Relaxed structures: Ti4P3

In Ti4P3, one P atom in 12 was replaced by S, As or Se. All runs used one cell of 28 atoms, in which the atoms and the lattice relaxed.

Ti4P3 (I-43d), relaxed in r2SCAN (our DFT code):
{"group": "I-43d", "cell": {"a": 7.412}, "sites": [["P", "12b", 0, 0.25, 0.875], ["Ti", "16c", 0.0684, 0.4316, 0.5684]]}

Ti4P3 (I-43d), relaxed in PBEsol (our DFT code):
{"group": "I-43d", "cell": {"a": 7.341}, "sites": [["P", "12b", 0, 0.25, 0.875], ["Ti", "16c", 0.0693, 0.4307, 0.5693]]}

Ti4P3 (I-43d), relaxed in r2SCAN+SOC (our DFT code):
{"group": "I-43d", "cell": {"a": 7.412}, "sites": [["P", "12b", 0, 0.25, 0.875], ["Ti", "16c", 0.0684, 0.4316, 0.5684]]}

Ti4P3 (I-43d), relaxed in mBEEF (VASP):
{"group": "I-43d", "cell": {"a": 7.388}, "sites": [["P", "12b", 0, 0.25, 0.875], ["Ti", "16c", 0.0712, 0.4288, 0.5712]]}

Ti4P3 (I-43d), relaxed in HSE06 (our DFT code):
{"group": "I-43d", "cell": {"a": 7.364}, "sites": [["P", "12b", 0, 0.25, 0.875], ["Ti", "16c", 0.0676, 0.4324, 0.5676]]}

S substituting for P in Ti4P3 (I-43d), 1 in 12, relaxed in r2SCAN (our DFT code):
{"group": "P-4", "cell": {"a": 7.402, "c": 7.423}, "sites": [["P", "1c", 0.5, 0.5, 0], ["P", "2g", 0, 0.5, 0.25], ["P", "4h", 0.1245, 0.2489, 0.8731], ["P", "4h", 0.25, 0.6255, 0.6256], ["S", "1b", 0, 0, 0.5], ["Ti", "4h", 0.0692, 0.3209, 0.5538], ["Ti", "4h", 0.0717, 0.1824, 0.1908], ["Ti", "4h", 0.1817, 0.5681, 0.9448], ["Ti", "4h", 0.3187, 0.5697, 0.3075]]}

S substituting for P in Ti4P3 (I-43d), 1 in 12, relaxed in PBEsol (our DFT code):
{"group": "P-4", "cell": {"a": 7.33, "c": 7.35}, "sites": [["P", "1c", 0.5, 0.5, 0], ["P", "2g", 0, 0.5, 0.25], ["P", "4h", 0.1246, 0.2495, 0.8739], ["P", "4h", 0.2499, 0.6249, 0.6257], ["S", "1b", 0, 0, 0.5], ["Ti", "4h", 0.0694, 0.3195, 0.5536], ["Ti", "4h", 0.0713, 0.181, 0.1925], ["Ti", "4h", 0.1809, 0.5692, 0.9456], ["Ti", "4h", 0.3192, 0.5701, 0.3067]]}

S substituting for P in Ti4P3 (I-43d), 1 in 12, relaxed in r2SCAN+SOC (our DFT code):
{"group": "P-4", "cell": {"a": 7.402, "c": 7.423}, "sites": [["P", "1c", 0.5, 0.5, 0], ["P", "2g", 0, 0.5, 0.25], ["P", "4h", 0.1245, 0.2489, 0.8731], ["P", "4h", 0.25, 0.6255, 0.6257], ["S", "1b", 0, 0, 0.5], ["Ti", "4h", 0.0692, 0.3208, 0.5538], ["Ti", "4h", 0.0716, 0.1824, 0.1908], ["Ti", "4h", 0.1817, 0.5681, 0.9447], ["Ti", "4h", 0.3187, 0.5696, 0.3075]]}

S substituting for P in Ti4P3 (I-43d), 1 in 12, relaxed in mBEEF (VASP):
{"group": "P-4", "cell": {"a": 7.378, "c": 7.397}, "sites": [["P", "1c", 0.5, 0.5, 0], ["P", "2g", 0, 0.5, 0.2499], ["P", "4h", 0.1247, 0.2491, 0.8719], ["P", "4h", 0.2497, 0.626, 0.6261], ["S", "1b", 0, 0, 0.5], ["Ti", "4h", 0.0716, 0.3232, 0.5515], ["Ti", "4h", 0.0735, 0.1809, 0.1897], ["Ti", "4h", 0.1797, 0.5695, 0.9472], ["Ti", "4h", 0.3216, 0.5716, 0.3065]]}

S substituting for P in Ti4P3 (I-43d), 1 in 12, relaxed in HSE06 (our DFT code):
{"group": "P-4", "cell": {"a": 7.354, "c": 7.378}, "sites": [["P", "1c", 0.5, 0.5, 0], ["P", "2g", 0, 0.5, 0.2503], ["P", "4h", 0.1245, 0.2488, 0.873], ["P", "4h", 0.2502, 0.6253, 0.6261], ["S", "1b", 0, 0, 0.5], ["Ti", "4h", 0.0684, 0.3204, 0.5544], ["Ti", "4h", 0.0714, 0.1831, 0.19], ["Ti", "4h", 0.1825, 0.5673, 0.9442], ["Ti", "4h", 0.3179, 0.5693, 0.3089]]}

As substituting for P in Ti4P3 (I-43d), 1 in 12, relaxed in r2SCAN (our DFT code):
{"group": "P-4", "cell": {"a": 7.438, "c": 7.423}, "sites": [["As", "1b", 0, 0, 0.5], ["P", "1c", 0.5, 0.5, 0], ["P", "2g", 0, 0.5, 0.2498], ["P", "4h", 0.1253, 0.2493, 0.8734], ["P", "4h", 0.251, 0.6257, 0.625], ["Ti", "4h", 0.07, 0.3267, 0.5571], ["Ti", "4h", 0.0701, 0.1834, 0.1897], ["Ti", "4h", 0.1814, 0.5675, 0.9427], ["Ti", "4h", 0.3194, 0.5689, 0.3059]]}

As substituting for P in Ti4P3 (I-43d), 1 in 12, relaxed in PBEsol (our DFT code):
{"group": "P-4", "cell": {"a": 7.367, "c": 7.353}, "sites": [["As", "1b", 0, 0, 0.5], ["P", "1c", 0.5, 0.5, 0], ["P", "2g", 0, 0.5, 0.2495], ["P", "4h", 0.1254, 0.2494, 0.8731], ["P", "4h", 0.2508, 0.6259, 0.625], ["Ti", "4h", 0.0709, 0.327, 0.5559], ["Ti", "4h", 0.0709, 0.1826, 0.1902], ["Ti", "4h", 0.1807, 0.5683, 0.9437], ["Ti", "4h", 0.3199, 0.5696, 0.3053]]}

As substituting for P in Ti4P3 (I-43d), 1 in 12, relaxed in r2SCAN+SOC (our DFT code):
{"group": "P-4", "cell": {"a": 7.438, "c": 7.423}, "sites": [["As", "1b", 0, 0, 0.5], ["P", "1c", 0.5, 0.5, 0], ["P", "2g", 0, 0.5, 0.2498], ["P", "4h", 0.1253, 0.2493, 0.8734], ["P", "4h", 0.251, 0.6257, 0.625], ["Ti", "4h", 0.07, 0.3266, 0.5572], ["Ti", "4h", 0.07, 0.1835, 0.1897], ["Ti", "4h", 0.1814, 0.5675, 0.9426], ["Ti", "4h", 0.3193, 0.5689, 0.3059]]}

As substituting for P in Ti4P3 (I-43d), 1 in 12, relaxed in mBEEF (VASP):
{"group": "P-4", "cell": {"a": 7.406, "c": 7.399}, "sites": [["As", "1b", 0, 0, 0.5], ["P", "1c", 0.5, 0.5, 0], ["P", "2g", 0, 0.5, 0.2488], ["P", "4h", 0.1249, 0.249, 0.8717], ["P", "4h", 0.2507, 0.6259, 0.6244], ["Ti", "4h", 0.0719, 0.326, 0.5537], ["Ti", "4h", 0.0723, 0.183, 0.1883], ["Ti", "4h", 0.18, 0.5682, 0.9433], ["Ti", "4h", 0.3213, 0.5707, 0.3039]]}

As substituting for P in Ti4P3 (I-43d), 1 in 12, relaxed in HSE06 (our DFT code):
{"group": "P-4", "cell": {"a": 7.391, "c": 7.377}, "sites": [["As", "1b", 0, 0, 0.5], ["P", "1c", 0.5, 0.5, 0], ["P", "2g", 0, 0.5, 0.25], ["P", "4h", 0.1252, 0.2492, 0.8735], ["P", "4h", 0.2513, 0.6255, 0.625], ["Ti", "4h", 0.0686, 0.3261, 0.5582], ["Ti", "4h", 0.0692, 0.1842, 0.1889], ["Ti", "4h", 0.182, 0.5667, 0.9417], ["Ti", "4h", 0.3184, 0.5683, 0.3068]]}

Se substituting for P in Ti4P3 (I-43d), 1 in 12, relaxed in r2SCAN (our DFT code):
{"group": "P-4", "cell": {"a": 7.44, "c": 7.432}, "sites": [["P", "1c", 0.5, 0.5, 0], ["P", "2g", 0, 0.5, 0.2495], ["P", "4h", 0.1253, 0.2483, 0.8719], ["P", "4h", 0.2512, 0.6264, 0.6255], ["Se", "1b", 0, 0, 0.5], ["Ti", "4h", 0.0714, 0.3314, 0.5553], ["Ti", "4h", 0.0732, 0.184, 0.1875], ["Ti", "4h", 0.1816, 0.5671, 0.9439], ["Ti", "4h", 0.3199, 0.5699, 0.3066]]}

Se substituting for P in Ti4P3 (I-43d), 1 in 12, relaxed in PBEsol (our DFT code):
{"group": "P-4", "cell": {"a": 7.367, "c": 7.362}, "sites": [["P", "1c", 0.5, 0.5, 0], ["P", "2g", 0, 0.5, 0.2493], ["P", "4h", 0.1253, 0.2489, 0.8723], ["P", "4h", 0.2509, 0.6262, 0.6256], ["Se", "1b", 0, 0, 0.5], ["Ti", "4h", 0.0716, 0.3297, 0.5546], ["Ti", "4h", 0.0728, 0.1829, 0.1888], ["Ti", "4h", 0.181, 0.568, 0.9447], ["Ti", "4h", 0.3201, 0.5704, 0.3059]]}

Se substituting for P in Ti4P3 (I-43d), 1 in 12, relaxed in r2SCAN+SOC (our DFT code):
{"group": "P-4", "cell": {"a": 7.44, "c": 7.433}, "sites": [["P", "1c", 0.5, 0.5, 0], ["P", "2g", 0, 0.5, 0.2495], ["P", "4h", 0.1253, 0.2483, 0.8719], ["P", "4h", 0.2512, 0.6264, 0.6255], ["Se", "1b", 0, 0, 0.5], ["Ti", "4h", 0.0713, 0.3313, 0.5553], ["Ti", "4h", 0.0731, 0.184, 0.1875], ["Ti", "4h", 0.1816, 0.567, 0.9439], ["Ti", "4h", 0.3199, 0.5699, 0.3067]]}

Se substituting for P in Ti4P3 (I-43d), 1 in 12, relaxed in mBEEF (VASP):
{"group": "P-4", "cell": {"a": 7.415, "c": 7.407}, "sites": [["P", "1c", 0.5, 0.5, 0], ["P", "2g", 0, 0.5, 0.2493], ["P", "4h", 0.1249, 0.2479, 0.8705], ["P", "4h", 0.2513, 0.6267, 0.6257], ["Se", "1b", 0, 0, 0.5], ["Ti", "4h", 0.0723, 0.3321, 0.5528], ["Ti", "4h", 0.0746, 0.1844, 0.1868], ["Ti", "4h", 0.1802, 0.5672, 0.9459], ["Ti", "4h", 0.3218, 0.5715, 0.3047]]}

Se substituting for P in Ti4P3 (I-43d), 1 in 12, relaxed in HSE06 (our DFT code):
{"group": "P-4", "cell": {"a": 7.392, "c": 7.39}, "sites": [["P", "1c", 0.5, 0.5, 0], ["P", "2g", 0, 0.5, 0.2497], ["P", "4h", 0.1254, 0.2479, 0.8715], ["P", "4h", 0.2517, 0.6262, 0.6262], ["Se", "1b", 0, 0, 0.5], ["Ti", "4h", 0.0702, 0.3324, 0.5558], ["Ti", "4h", 0.0733, 0.1843, 0.1864], ["Ti", "4h", 0.1821, 0.5661, 0.9437], ["Ti", "4h", 0.3191, 0.5698, 0.3085]]}
